Relaxed structures: TiW6

In TiW6, a fraction x of the Ti atoms was replaced by Zr. Every composition used one cell of 14 atoms with 2 of these sites, and the atoms and the lattice relaxed.

TiW6 (Fmmm), relaxed in r2SCAN (VASP):
{"group": "Fmmm", "cell": {"a": 3.168, "b": 4.505, "c": 31.372}, "sites": [["Ti", "4a", 0, 0, 0], ["W", "8i", 0, 0, 0.143], ["W", "8i", 0, 0, 0.2857], ["W", "8i", 0, 0, 0.4278]]}

ZrTiW12 (Cmmm), relaxed in PBEsol (VASP):
{"group": "Cmmm", "cell": {"a": 4.506, "b": 31.557, "c": 3.152}, "sites": [["Ti", "2c", 0, 0.5, 0.5], ["W", "4i", 0, 0.1444, 0], ["W", "4i", 0, 0.2853, 0], ["W", "4i", 0, 0.4256, 0], ["W", "4j", 0, 0.0749, 0.5], ["W", "4j", 0, 0.2148, 0.5], ["W", "4j", 0, 0.3556, 0.5], ["Zr", "2a", 0, 0, 0]]}

ZrW6 (Fmmm), relaxed in r2SCAN (VASP):
{"group": "Fmmm", "cell": {"a": 3.187, "b": 4.559, "c": 32.041}, "sites": [["W", "8i", 0, 0, 0.146], ["W", "8i", 0, 0, 0.2847], ["W", "8i", 0, 0, 0.4226], ["Zr", "4a", 0, 0, 0]]}

ZrW6 (Fmmm), relaxed in PBEsol (VASP):
{"group": "Fmmm", "cell": {"a": 3.165, "b": 4.534, "c": 31.83}, "sites": [["W", "8i", 0, 0, 0.1457], ["W", "8i", 0, 0, 0.2848], ["W", "8i", 0, 0, 0.423], ["Zr", "4a", 0, 0, 0]]}
